Relaxed structures: SnZnTe2

In SnZnTe2, every Te atom was replaced by S or Se. Each began in the structure of SnZnTe2, and the atoms and the lattice relaxed within its symmetry.

SnZnTe2 (P-6m2), unstable to distortion according to a learned potential, relaxed in r2SCAN+rVV10:
{"group": "P-6m2", "cell": {"a": 4.272, "c": 18.909}, "sites": [["Sn", "2h", "1/3", "2/3", 0.3911], ["Te", "2g", 0, 0, 0.3055], ["Te", "2h", "1/3", "2/3", 0.1231], ["Zn", "2g", 0, 0, 0.0963]]}

SnZnTe2 (P-6m2), unstable to distortion according to a learned potential, relaxed in rVV10:
{"group": "P-6m2", "cell": {"a": 4.343, "c": 18.332}, "sites": [["Sn", "2h", "1/3", "2/3", 0.3955], ["Te", "2g", 0, 0, 0.3058], ["Te", "2h", "1/3", "2/3", 0.1253], ["Zn", "2g", 0, 0, 0.0903]]}

SnZnTe2 (P-6m2), unstable to distortion according to a learned potential, relaxed in r2SCAN+rVV10+SOC:
{"group": "P-6m2", "cell": {"a": 4.274, "c": 18.861}, "sites": [["Sn", "2h", "1/3", "2/3", 0.3913], ["Te", "2g", 0, 0, 0.3055], ["Te", "2h", "1/3", "2/3", 0.1229], ["Zn", "2g", 0, 0, 0.0958]]}

SnZnS2 (P-6m2), unstable to distortion according to a learned potential, relaxed in r2SCAN+rVV10:
{"group": "P-6m2", "cell": {"a": 3.809, "c": 17.338}, "sites": [["S", "2g", 0, 0, 0.2927], ["S", "2h", "1/3", "2/3", 0.1127], ["Sn", "2h", "1/3", "2/3", 0.374], ["Zn", "2g", 0, 0, 0.128]]}

SnZnS2 (P-6m2), unstable to distortion according to a learned potential, relaxed in rVV10:
{"group": "P-6m2", "cell": {"a": 3.871, "c": 17.113}, "sites": [["S", "2g", 0, 0, 0.2954], ["S", "2h", "1/3", "2/3", 0.11], ["Sn", "2h", "1/3", "2/3", 0.3792], ["Zn", "2g", 0, 0, 0.1293]]}

SnZnS2 (P-6m2), unstable to distortion according to a learned potential, relaxed in r2SCAN+rVV10+SOC:
{"group": "P-6m2", "cell": {"a": 3.809, "c": 17.338}, "sites": [["S", "2g", 0, 0, 0.2926], ["S", "2h", "1/3", "2/3", 0.1126], ["Sn", "2h", "1/3", "2/3", 0.3739], ["Zn", "2g", 0, 0, 0.1279]]}

SnZnSe2 (P-6m2), unstable to distortion according to a learned potential, relaxed in r2SCAN+rVV10:
{"group": "P-6m2", "cell": {"a": 3.969, "c": 17.819}, "sites": [["Se", "2g", 0, 0, 0.2958], ["Se", "2h", "1/3", "2/3", 0.1101], ["Sn", "2h", "1/3", "2/3", 0.3803], ["Zn", "2g", 0, 0, 0.1382]]}

SnZnSe2 (P-6m2), unstable to distortion according to a learned potential, relaxed in rVV10:
{"group": "P-6m2", "cell": {"a": 4.046, "c": 17.584}, "sites": [["Se", "2g", 0, 0, 0.2991], ["Se", "2h", "1/3", "2/3", 0.1066], ["Sn", "2h", "1/3", "2/3", 0.3865], ["Zn", "2g", 0, 0, 0.1388]]}

SnZnSe2 (P-6m2), unstable to distortion according to a learned potential, relaxed in r2SCAN+rVV10+SOC:
{"group": "P-6m2", "cell": {"a": 3.969, "c": 17.817}, "sites": [["Se", "2g", 0, 0, 0.2959], ["Se", "2h", "1/3", "2/3", 0.1102], ["Sn", "2h", "1/3", "2/3", 0.3805], ["Zn", "2g", 0, 0, 0.1383]]}
